Relaxed structures: AgGaSe2

In AgGaSe2, one Ag atom in 8 was replaced by Co or Cd. All runs used one cell of 32 atoms, in which the atoms and the lattice relaxed.

AgGaSe2 (I-42d), relaxed in MS1 (VASP):
{"group": "I-42d", "cell": {"a": 5.995, "c": 11.129}, "sites": [["Ag", "4a", 0, 0, 0], ["Ga", "4b", 0, 0, 0.5], ["Se", "8d", 0.2211, 0.25, 0.625]]}

Co substituting for Ag in AgGaSe2 (I-42d), 1 in 8, spin-polarized, relaxed in r2SCAN (our DFT code):
{"group": "I-4", "cell": {"a": 8.427, "c": 22.114}, "sites": [["Ag", "2a", 0, 0, 0], ["Ag", "2b", 0, 0, 0.5], ["Ag", "2d", 0, 0.5, 0.75], ["Ag", "8g", 0.2424, 0.7484, 0.3731], ["Co", "2c", 0, 0.5, 0.25], ["Ga", "4e", 0, 0, 0.249], ["Ga", "4f", 0, 0.5, 0.5028], ["Ga", "8g", 0.2451, 0.7471, 0.1258], ["Se", "8g", 0.0139, 0.7327, 0.0613], ["Se", "8g", 0.0149, 0.2345, 0.8134], ["Se", "8g", 0.016, 0.7376, 0.565], ["Se", "8g", 0.0172, 0.2516, 0.3066]]}

Co substituting for Ag in AgGaSe2 (I-42d), 1 in 8, spin-polarized, relaxed in PBEsol (our DFT code):
{"group": "I-4", "cell": {"a": 8.293, "c": 22.25}, "sites": [["Ag", "2a", 0, 0, 0], ["Ag", "2c", 0, 0.5, 0.25], ["Ag", "2d", 0, 0.5, 0.75], ["Ag", "8g", 0.2416, 0.7523, 0.6228], ["Co", "2b", 0, 0, 0.5], ["Ga", "4e", 0, 0, 0.2468], ["Ga", "4f", 0, 0.5, 0.0008], ["Ga", "8g", 0.2447, 0.754, 0.3761], ["Se", "8g", 0.0104, 0.7643, 0.3112], ["Se", "8g", 0.0116, 0.2622, 0.0634], ["Se", "8g", 0.0123, 0.7584, 0.8153], ["Se", "8g", 0.0133, 0.2426, 0.5558]]}

Co substituting for Ag in AgGaSe2 (I-42d), 1 in 8, spin-polarized, relaxed in r2SCAN+rVV10 (our DFT code):
{"group": "I-4", "cell": {"a": 8.389, "c": 21.957}, "sites": [["Ag", "2a", 0, 0, 0], ["Ag", "2b", 0, 0, 0.5], ["Ag", "2d", 0, 0.5, 0.75], ["Ag", "8g", 0.2418, 0.7482, 0.373], ["Co", "2c", 0, 0.5, 0.25], ["Ga", "4e", 0, 0, 0.2492], ["Ga", "4f", 0, 0.5, 0.5029], ["Ga", "8g", 0.2452, 0.7471, 0.1258], ["Se", "8g", 0.0135, 0.733, 0.0612], ["Se", "8g", 0.0142, 0.2349, 0.8134], ["Se", "8g", 0.0154, 0.7381, 0.565], ["Se", "8g", 0.017, 0.2519, 0.3065]]}

Co substituting for Ag in AgGaSe2 (I-42d), 1 in 8, spin-polarized, relaxed in MS1 (VASP):
{"group": "I-4", "cell": {"a": 8.41, "c": 22.408}, "sites": [["Ag", "2b", 0, 0, 0.5], ["Ag", "2c", 0, 0.5, 0.25], ["Ag", "2d", 0, 0.5, 0.75], ["Ag", "8g", 0.2426, 0.248, 0.1232], ["Co", "2a", 0, 0, 0], ["Ga", "4e", 0, 0, 0.2525], ["Ga", "4f", 0, 0.5, 0.5015], ["Ga", "8g", 0.2459, 0.2482, 0.8754], ["Se", "8g", 0.0123, 0.2346, 0.8114], ["Se", "8g", 0.0132, 0.7366, 0.5634], ["Se", "8g", 0.0136, 0.2391, 0.3147], ["Se", "8g", 0.0158, 0.7516, 0.0573]]}

Cd substituting for Ag in AgGaSe2 (I-42d), 1 in 8, relaxed in r2SCAN (our DFT code):
{"group": "I-4", "cell": {"a": 8.516, "c": 22.357}, "sites": [["Ag", "2b", 0, 0, 0.5], ["Ag", "2c", 0, 0.5, 0.25], ["Ag", "2d", 0, 0.5, 0.75], ["Ag", "8g", 0.2487, 0.7512, 0.3751], ["Cd", "2a", 0, 0, 0], ["Ga", "4e", 0, 0, 0.2501], ["Ga", "4f", 0, 0.5, 0.5023], ["Ga", "8g", 0.2464, 0.7483, 0.6273], ["Se", "8g", 0.0131, 0.2343, 0.8121], ["Se", "8g", 0.0155, 0.2344, 0.3121], ["Se", "8g", 0.0165, 0.7356, 0.563], ["Se", "8g", 0.0176, 0.7323, 0.0635]]}

Cd substituting for Ag in AgGaSe2 (I-42d), 1 in 8, relaxed in PBEsol (our DFT code):
{"group": "I-4", "cell": {"a": 8.385, "c": 22.509}, "sites": [["Ag", "2a", 0, 0, 0], ["Ag", "2c", 0, 0.5, 0.25], ["Ag", "2d", 0, 0.5, 0.75], ["Ag", "8g", 0.2489, 0.7504, 0.1247], ["Cd", "2b", 0, 0, 0.5], ["Ga", "4e", 0, 0, 0.2498], ["Ga", "4f", 0, 0.5, 0.0026], ["Ga", "8g", 0.2461, 0.2514, 0.1274], ["Se", "8g", 0.0098, 0.7623, 0.312], ["Se", "8g", 0.0114, 0.7621, 0.8122], ["Se", "8g", 0.013, 0.2606, 0.063], ["Se", "8g", 0.0143, 0.2663, 0.5639]]}

Cd substituting for Ag in AgGaSe2 (I-42d), 1 in 8, relaxed in r2SCAN+rVV10 (our DFT code):
{"group": "I-4", "cell": {"a": 8.477, "c": 22.196}, "sites": [["Ag", "2b", 0, 0, 0.5], ["Ag", "2c", 0, 0.5, 0.25], ["Ag", "2d", 0, 0.5, 0.75], ["Ag", "8g", 0.2487, 0.751, 0.3754], ["Cd", "2a", 0, 0, 0], ["Ga", "4e", 0, 0, 0.25], ["Ga", "4f", 0, 0.5, 0.5023], ["Ga", "8g", 0.2463, 0.7484, 0.6274], ["Se", "8g", 0.0124, 0.2348, 0.8121], ["Se", "8g", 0.0148, 0.2349, 0.3121], ["Se", "8g", 0.0161, 0.7362, 0.563], ["Se", "8g", 0.0174, 0.7325, 0.0636]]}

Cd substituting for Ag in AgGaSe2 (I-42d), 1 in 8, relaxed in MS1 (VASP):
{"group": "I-4", "cell": {"a": 8.496, "c": 22.599}, "sites": [["Ag", "2a", 0, 0, 0], ["Ag", "2c", 0, 0.5, 0.25], ["Ag", "2d", 0, 0.5, 0.75], ["Ag", "8g", 0.2473, 0.7498, 0.125], ["Cd", "2b", 0, 0, 0.5], ["Ga", "4e", 0, 0, 0.2493], ["Ga", "4f", 0, 0.5, 0.0022], ["Ga", "8g", 0.2469, 0.2517, 0.1274], ["Se", "8g", 0.0118, 0.7645, 0.3118], ["Se", "8g", 0.0133, 0.7635, 0.8123], ["Se", "8g", 0.0152, 0.267, 0.5639], ["Se", "8g", 0.0154, 0.2627, 0.063]]}
